Computed properties of K2SrNb2O7 (I4/mmm)

This crystal was modelled from K2SrTa2O7 (I4/mmm) by replacing Ta by Nb.

Method
We optimised the atoms and lattice with plane-wave PBEsol in VASP, keeping the symmetry. For comparison we relaxed it with MS2 (VASP).

Computing times, on virtual CPUs of a shared Intel Xeon server
Method | k-points | One run
PBEsol (VASP) | 6×6×6 | 3.4 min on 1 CPU
MS2 (VASP) | 6×6×6 | 3.4 min on 4 CPUs
One run is the wall time to compute the 12-atom cell from scratch, at fixed geometry with those k-points, plus any analysis of its bands, orbitals and charges, which differs between methods.

A review of the runs doubts the volume per atom from MS2 (VASP), as the pseudopotential, basis or grid may have caused an error.

Structure
The crystal is tetragonal (I4/mmm). Its primitive cell in POSCAR format:
K2SrNb2O7
1.0
-3.9768 0 0
0 3.9768 0
1.9884 -1.9884 -10.8057
O K Sr Nb
7 2 1 2
Direct
0.5 0.5 0
0.6823 0.6823 0.3646
0.3177 0.3177 0.6354
0.588 0.088 0.176
0.088 0.588 0.176
0.912 0.412 0.824
0.412 0.912 0.824
0.1918 0.1918 0.3836
0.8082 0.8082 0.6164
0 0 0
0.4032 0.4032 0.8063
0.5968 0.5968 0.1937

Nb has 6 O at 1.85 to 2.09 Å.

Properties
Property | PBEsol | MS2
Band gap (eV) | 1.47 | 1.63
Formation energy (eV/atom) | −2.749 | −2.679
Volume per atom (Å³) | 14.24 | 14.71
Bulk modulus (GPa) | 103 | n/a
Harmonic-mean electron mass (m_e) | 0.417 | n/a
Harmonic-mean hole mass (m_e) | 1.88 | n/a
Mean electronic permittivity | 4.59 | n/a
Shear modulus (GPa) | 58 | n/a
Debye temperature from elasticity (K) | 490 | n/a
Highest TO phonon at Γ (cm⁻¹) | 801 | n/a

In PBEsol the gap is indirect; the valence edge is mainly O p; the conduction edge is mainly Nb d.

Stability
At 0 K, PBEsol finds a vibration that is very soft or unstable.